Crystal record: TiTaRe2Mo2 (Imm2)

TiTaRe2Mo2 was built from TiTaCr4 (F-43m) by replacing Cr by Re, then making a 1 + 1 superlattice of Re and Mo (110) planes.

We optimised the atoms and lattice with plane-wave r2SCAN in VASP, keeping the symmetry. For comparison we relaxed it with the machine-learned potential PET-OMAD-S.

Computing times, on virtual CPUs of a shared Intel Xeon server
Method | k-points | One run
r2SCAN (VASP) | 10×10×10 | not given
r2SCAN (GPAW) | 10×10×10 | 10 min on 8 CPUs
r2SCAN+rVV10 (VASP) | 10×10×10 | not given
TM (VASP) | 10×10×10 | not given
PET-OMAD-S | n/a | under 1 s on 1 CPU
One run is the wall time to compute the 6-atom cell from scratch, at fixed geometry with those k-points, plus any analysis of its bands, orbitals and charges, which differs between methods.

The density of states is a broadened average over interpolated bands, and can be 20% or more from the value at the Fermi level itself.

data_TiTaRe2Mo2
_symmetry_space_group_name_H-M 'Imm2'
_symmetry_Int_Tables_number 44
_cell_length_a 5.164
_cell_length_b 5.243
_cell_length_c 7.334
_cell_angle_alpha 90
_cell_angle_beta 90
_cell_angle_gamma 90
loop_
_atom_site_label
_atom_site_fract_x
_atom_site_fract_y
_atom_site_fract_z
Ti1 0 0 0.9969
Mo1 0.25 0 0.3748
Re1 0 0.2501 0.6249
Ta1 0 0.5 0.2538

At 0 K, PET-OMAD-S finds no imaginary vibration in a supercell of 48 atoms.

Formation energy (eV/atom): r2SCAN gives −0.093, PET-OMAD-S gives −0.095
Volume per atom (Å³): r2SCAN gives 16.55, PET-OMAD-S gives 16.23
Bulk modulus (GPa): PET-OMAD-S gives 243
Density of states within 0.4 eV of E_F (states/eV per atom): r2SCAN gives 1.00

It has no band gap in r2SCAN, and the states at the Fermi level are mainly Re d, Mo d and Ti d.